Relaxed structures: Mg3WPd12

Hydrostatic pressure was applied to Mg3WPd12. The atoms and the lattice relaxed at each pressure.

Mg3WPd12 (P4/mmm), at 3 GPa, relaxed in r2SCAN (VASP):
{"group": "P4/mmm", "cell": {"a": 3.89, "c": 15.728}, "sites": [["Mg", "1a", 0, 0, 0], ["Mg", "2g", 0, 0, 0.2479], ["Pd", "1c", 0.5, 0.5, 0], ["Pd", "1d", 0.5, 0.5, 0.5], ["Pd", "2h", 0.5, 0.5, 0.253], ["Pd", "4i", 0, 0.5, 0.1255], ["Pd", "4i", 0, 0.5, 0.3806], ["W", "1b", 0, 0, 0.5]]}

Mg3WPd12 (P4/mmm), at 3 GPa, relaxed in PBEsol (VASP):
{"group": "P4/mmm", "cell": {"a": 3.866, "c": 15.6}, "sites": [["Mg", "1a", 0, 0, 0], ["Mg", "2g", 0, 0, 0.2483], ["Pd", "1c", 0.5, 0.5, 0], ["Pd", "1d", 0.5, 0.5, 0.5], ["Pd", "2h", 0.5, 0.5, 0.2528], ["Pd", "4i", 0, 0.5, 0.1254], ["Pd", "4i", 0, 0.5, 0.3805], ["W", "1b", 0, 0, 0.5]]}

Mg3WPd12 (P4/mmm), at 6 GPa, relaxed in r2SCAN (VASP):
{"group": "P4/mmm", "cell": {"a": 3.871, "c": 15.629}, "sites": [["Mg", "1a", 0, 0, 0], ["Mg", "2g", 0, 0, 0.2478], ["Pd", "1c", 0.5, 0.5, 0], ["Pd", "1d", 0.5, 0.5, 0.5], ["Pd", "2h", 0.5, 0.5, 0.2526], ["Pd", "4i", 0, 0.5, 0.1253], ["Pd", "4i", 0, 0.5, 0.3799], ["W", "1b", 0, 0, 0.5]]}

Mg3WPd12 (P4/mmm), at 6 GPa, relaxed in PBEsol (VASP):
{"group": "P4/mmm", "cell": {"a": 3.848, "c": 15.504}, "sites": [["Mg", "1a", 0, 0, 0], ["Mg", "2g", 0, 0, 0.2481], ["Pd", "1c", 0.5, 0.5, 0], ["Pd", "1d", 0.5, 0.5, 0.5], ["Pd", "2h", 0.5, 0.5, 0.2524], ["Pd", "4i", 0, 0.5, 0.1252], ["Pd", "4i", 0, 0.5, 0.3798], ["W", "1b", 0, 0, 0.5]]}

Mg3WPd12 (P4/mmm), at 12 GPa, relaxed in r2SCAN (VASP):
{"group": "P4/mmm", "cell": {"a": 3.836, "c": 15.457}, "sites": [["Mg", "1a", 0, 0, 0], ["Mg", "2g", 0, 0, 0.2475], ["Pd", "1c", 0.5, 0.5, 0], ["Pd", "1d", 0.5, 0.5, 0.5], ["Pd", "2h", 0.5, 0.5, 0.2518], ["Pd", "4i", 0, 0.5, 0.125], ["Pd", "4i", 0, 0.5, 0.3788], ["W", "1b", 0, 0, 0.5]]}

Mg3WPd12 (P4/mmm), at 12 GPa, relaxed in PBEsol (VASP):
{"group": "P4/mmm", "cell": {"a": 3.815, "c": 15.339}, "sites": [["Mg", "1a", 0, 0, 0], ["Mg", "2g", 0, 0, 0.2477], ["Pd", "1c", 0.5, 0.5, 0], ["Pd", "1d", 0.5, 0.5, 0.5], ["Pd", "2h", 0.5, 0.5, 0.2517], ["Pd", "4i", 0, 0.5, 0.125], ["Pd", "4i", 0, 0.5, 0.3788], ["W", "1b", 0, 0, 0.5]]}
